Relaxed structures: BaNa9

Films of BaNa9 with (11-20) faces were cut to different thicknesses. Each has the bulk's composition, and bare surfaces. The in-plane lattice was held at the bulk's, and all atoms relaxed.

BaNa9 (P-6m2), relaxed in PBE (VASP):
{"group": "P-6m2", "cell": {"a": 3.877, "c": 30.738}, "sites": [["Ba", "1f", "2/3", "1/3", 0.5], ["Na", "1c", "1/3", "2/3", 0], ["Na", "2h", "1/3", "2/3", 0.194], ["Na", "2h", "1/3", "2/3", 0.3896], ["Na", "2i", "2/3", "1/3", 0.0977], ["Na", "2i", "2/3", "1/3", 0.2903]]}

The (11-20) surface of BaNa9 (P-6m2), 3.9 Å film, relaxed in PBE (VASP):
20
Lattice="30.7423 0 0 0 6.7147 0 0 0 14.9385" pbc="T T F"
Na 13.1 1.884 5.642
Na 17.642 1.884 5.642
Ba 15.371 5.244 6.017
Na 10.882 5.44 6.663
Na 19.86 5.44 6.663
Na 7.269 0.78 7.081
Na 23.473 0.78 7.081
Na 0 0.708 7.24
Na 3.631 5.707 7.231
Na 27.111 5.707 7.231
Na 3.631 2.35 7.707
Na 27.111 2.35 7.707
Na 0 4.065 7.698
Na 7.269 4.137 7.858
Na 23.473 4.137 7.858
Na 10.882 2.083 8.276
Na 19.86 2.083 8.276
Ba 15.371 1.886 8.921
Na 13.1 5.242 9.297
Na 17.642 5.242 9.297

The (11-20) surface of BaNa9 (P-6m2), 5.8 Å film, relaxed in PBE (VASP):
30
Lattice="30.7423 0 0 0 6.7147 0 0 0 16.877" pbc="T T F"
Ba 15.371 4.862 5.87
Na 12.115 1.503 6.329
Na 18.628 1.503 6.329
Na 0 1.182 6.616
Na 6.152 1.209 6.605
Na 24.59 1.209 6.605
Na 3.095 5.522 6.616
Na 9.097 5.546 6.607
Na 21.645 5.546 6.607
Na 27.647 5.522 6.616
Ba 15.371 1.499 8.438
Na 3.089 2.127 8.438
Na 27.654 2.127 8.438
Na 9.183 2.178 8.438
Na 21.56 2.178 8.438
Na 0 4.543 8.438
Na 6.121 4.562 8.438
Na 24.622 4.562 8.438
Na 12.307 4.87 8.438
Na 18.435 4.87 8.438
Na 0 1.182 10.261
Na 6.152 1.209 10.272
Na 24.59 1.209 10.272
Na 3.095 5.522 10.261
Na 9.097 5.546 10.27
Na 21.645 5.546 10.27
Na 27.647 5.522 10.261
Na 12.115 1.503 10.548
Na 18.628 1.503 10.548
Ba 15.371 4.862 11.007

The (11-20) surface of BaNa9 (P-6m2), 7.8 Å film, relaxed in PBE (VASP):
40
Lattice="30.7423 0 0 0 6.7147 0 0 0 18.8155" pbc="T T F"
Ba 15.371 4.757 5.662
Na 12.057 1.373 6.23
Na 18.685 1.373 6.23
Na 9.124 5.591 6.667
Na 21.618 5.591 6.667
Na 0 1.166 6.831
Na 6.165 1.256 6.764
Na 24.577 1.256 6.764
Na 3.125 5.616 6.804
Na 27.617 5.616 6.804
Na 12.252 4.735 8.243
Na 18.49 4.735 8.243
Ba 15.371 1.375 8.29
Na 0 4.523 8.429
Na 3.082 2.287 8.459
Na 9.256 2.259 8.48
Na 21.487 2.259 8.48
Na 27.66 2.287 8.459
Na 6.171 4.547 8.488
Na 24.572 4.547 8.488
Na 6.171 1.19 10.327
Na 24.572 1.19 10.327
Na 9.256 5.616 10.336
Na 21.487 5.616 10.336
Na 0 1.166 10.387
Na 3.082 5.644 10.356
Na 27.66 5.644 10.356
Ba 15.371 4.733 10.525
Na 12.252 1.378 10.573
Na 18.49 1.378 10.573
Na 3.125 2.258 12.011
Na 27.617 2.258 12.011
Na 0 4.523 11.984
Na 9.124 2.234 12.148
Na 21.618 2.234 12.148
Na 6.165 4.613 12.051
Na 24.577 4.613 12.051
Na 12.057 4.73 12.585
Na 18.685 4.73 12.585
Ba 15.371 1.399 13.154
